Monoclinic WVRe2Se4S4 from first principles

WVRe2Se4S4 was built from MoVRe2S8 (Pmm2; itself made from MoS2 by substitution) by replacing Mo by W, then replacing 50% of the S by Se in an ordered pattern.

Method
The geometry is from PBE+D3(BJ) (GPAW, 500 eV cutoff) under symmetry constraints.

Computing times, on virtual CPUs of a shared server
Method | k-points | One run
PBE+D3(BJ) (GPAW) | 10×3×6 | 2.4 min on 6 CPUs
r2SCAN (GPAW) | 10×3×6 | 4.5 min on 8 CPUs
One run is the wall time to compute the 12-atom cell from scratch, at fixed geometry with those k-points, plus any analysis of its bands, orbitals and charges, which differs between methods.

The density of states is a broadened average over interpolated bands, and can be 20% or more from the value at the Fermi level itself. The formation energy's elemental references include the S8 molecule.

Structure
Monoclinic, Pm (No. 6), with a = 5.626 Å, b = 3.145 Å, c = 12.254 Å, β = 90.4°
S 1b (0.828, 1/2, 0.6355), 1a (0.665, 0, 0.1208), 1b (0.174, 1/2, 0.8792), 1a (0.338, 0, 0.3879)
Se 1a (0.661, 0, 0.8627), 1b (0.820, 1/2, 0.3477), 1a (0.339, 0, 0.6298), 1b (0.180, 1/2, 0.1373)
V 1a (0.335, 0, 0.9997)
W 1b (0.843, 1/2, 0.9997)
Re 1a (0.698, 0, 0.5005), 1b (0.120, 1/2, 0.4992)

Properties
Property | PBE+D3(BJ)
Formation energy (eV/atom) | −0.573
Volume per atom (Å³) | 18.07
Density of states within 0.4 eV of E_F (states/eV per atom) | 0.40

It has no band gap in PBE+D3(BJ), and the states at the Fermi level are mainly Re d and V d. Local-orbital optB88-vdW in the program SIESTA disagrees on the volume per atom, giving 19.40 Å³.